Mg2Hg2ZnTe5 (Cm)

The starting structure is that of HgTe (F-43m), with 2/5 of the Hg replaced by Mg and 1/5 of the Hg replaced by Zn in one ordered arrangement.

How was it computed?
VASP relaxed the cell in PBEsol, with PBE PAW potentials (Mg, Zn, Te, Hg), a 450 eV cutoff, Gaussian smearing of 0.02 eV. That geometry also served for the hybrid PBE0@PBE (GPAW). A copy was also relaxed with the machine-learned potential PET-OMat-S.

Computing times, on virtual CPUs of a shared server
Method | k-points | One run
PBEsol (VASP) | 6×6×6 | not given
r2SCAN (VASP) | 6×6×6 | not given
PBE0@PBE (GPAW) | 3×3×3 | 11 min on 4 CPUs
PET-OMat-S | n/a | under 1 s on 1 CPU
One run is the wall time to compute the 10-atom cell from scratch, at fixed geometry with those k-points, plus any analysis of its bands, orbitals and charges, which differs between methods.

Spin-orbit coupling is left out of the properties listed below, though the crystal holds Hg and Te.

What does the calculation predict?
Property | PBEsol | PBE0@PBE | PET-OMat-S
Band gap (eV) | 0.67 | 2.15 | n/a
Formation energy (eV/atom) | −0.452 | n/a | −0.500
Volume per atom (Å³) | 32.67 | n/a | 34.35
Bulk modulus (GPa) | n/a | n/a | 35

In PBEsol the gap is direct; the valence edge is mainly Te p; the conduction edge is mainly Te s and Hg s.

What is known of its stability?
At 0 K, PBEsol finds no imaginary vibration at the zone centre.

Where are the atoms?
The crystal is monoclinic (Cm). Its primitive cell in extended XYZ format, in Å:
10
Lattice="0 -4.5245 0 -7.473 2.2622 -0.0041 -2.0433 2.2622 -9.6636" pbc="T T T"
Mg -7.47 2.262 -0.081
Mg -6.136 2.262 -7.648
Zn -6.766 0 -3.875
Te -1.9 -2.262 -4.309
Te -8.834 2.262 -8.288
Te -6.193 2.262 -2.572
Te -5.478 0 -6.168
Te -2.751 0 -0.422
Hg -3.448 -2.262 -1.948
Hg -2.68 0 -5.782